Relaxed structures: PdCoO2

In PdCoO2, one Pd atom in 7 was replaced by Y or Lu. All runs used one cell of 28 atoms, in which the atoms and the lattice relaxed.

Y substituting for Pd in PdCoO2 (R-3m), 1 in 7, relaxed in r2SCAN:
{"group": "R-3", "cell": {"a": 7.528, "c": 18.054}, "sites": [["Co", "3b", 0, 0, 0.5], ["Co", "18f", 0.0478, 0.8084, 0.1689], ["O", "6c", 0, 0, 0.1188], ["O", "18f", 0.048, 0.807, 0.7786], ["O", "18f", 0.0495, 0.8106, 0.5533], ["Pd", "18f", 0.0439, 0.8064, 0.6661], ["Y", "3a", 0, 0, 0]]}

Y substituting for Pd in PdCoO2 (R-3m), 1 in 7, relaxed in PBEsol:
{"group": "R-3", "cell": {"a": 7.505, "c": 17.902}, "sites": [["Co", "3b", 0, 0, 0.5], ["Co", "18f", 0.0478, 0.8083, 0.1689], ["O", "6c", 0, 0, 0.1195], ["O", "18f", 0.048, 0.807, 0.7786], ["O", "18f", 0.0495, 0.8108, 0.5533], ["Pd", "18f", 0.0441, 0.8071, 0.6661], ["Y", "3a", 0, 0, 0]]}

Y substituting for Pd in PdCoO2 (R-3m), 1 in 7, relaxed in r2SCAN+SOC:
{"group": "R-3", "cell": {"a": 7.529, "c": 18.053}, "sites": [["Co", "3b", 0, 0, 0.5], ["Co", "18f", 0.0478, 0.8084, 0.1689], ["O", "6c", 0, 0, 0.1188], ["O", "18f", 0.048, 0.807, 0.7786], ["O", "18f", 0.0495, 0.8107, 0.5533], ["Pd", "18f", 0.0439, 0.8065, 0.6662], ["Y", "3a", 0, 0, 0]]}

Y substituting for Pd in PdCoO2 (R-3m), 1 in 7, relaxed in HSE06:
{"group": "R-3", "cell": {"a": 7.528, "c": 17.926}, "sites": [["Co", "3b", 0, 0, 0.5], ["Co", "18f", 0.0479, 0.8083, 0.1689], ["O", "6c", 0, 0, 0.119], ["O", "18f", 0.0482, 0.8068, 0.7786], ["O", "18f", 0.0498, 0.8107, 0.5533], ["Pd", "18f", 0.0443, 0.8063, 0.6662], ["Y", "3a", 0, 0, 0]]}

Lu substituting for Pd in PdCoO2 (R-3m), 1 in 7, relaxed in r2SCAN:
{"group": "R-3", "cell": {"a": 7.514, "c": 18.013}, "sites": [["Co", "3b", 0, 0, 0.5], ["Co", "18f", 0.0477, 0.8085, 0.1686], ["Lu", "3a", 0, 0, 0], ["O", "6c", 0, 0, 0.1173], ["O", "18f", 0.048, 0.8073, 0.7787], ["O", "18f", 0.0493, 0.8103, 0.5534], ["Pd", "18f", 0.0453, 0.8061, 0.6662]]}

Lu substituting for Pd in PdCoO2 (R-3m), 1 in 7, relaxed in PBEsol:
{"group": "R-3", "cell": {"a": 7.491, "c": 17.869}, "sites": [["Co", "3b", 0, 0, 0.5], ["Co", "18f", 0.0477, 0.8084, 0.1687], ["Lu", "3a", 0, 0, 0], ["O", "6c", 0, 0, 0.118], ["O", "18f", 0.048, 0.8074, 0.7787], ["O", "18f", 0.0493, 0.8105, 0.5534], ["Pd", "18f", 0.0454, 0.8069, 0.6662]]}

Lu substituting for Pd in PdCoO2 (R-3m), 1 in 7, relaxed in r2SCAN+SOC:
{"group": "R-3", "cell": {"a": 7.514, "c": 18.011}, "sites": [["Co", "3b", 0, 0, 0.5], ["Co", "18f", 0.0477, 0.8085, 0.1686], ["Lu", "3a", 0, 0, 0], ["O", "6c", 0, 0, 0.1172], ["O", "18f", 0.048, 0.8073, 0.7787], ["O", "18f", 0.0493, 0.8103, 0.5535], ["Pd", "18f", 0.0454, 0.8061, 0.6663]]}

Lu substituting for Pd in PdCoO2 (R-3m), 1 in 7, relaxed in HSE06:
{"group": "R-3", "cell": {"a": 7.518, "c": 17.891}, "sites": [["Co", "3b", 0, 0, 0.5], ["Co", "18f", 0.0478, 0.8084, 0.1687], ["Lu", "3a", 0, 0, 0], ["O", "6c", 0, 0, 0.118], ["O", "18f", 0.0481, 0.807, 0.7787], ["O", "18f", 0.0496, 0.8105, 0.5534], ["Pd", "18f", 0.0453, 0.8062, 0.6662]]}
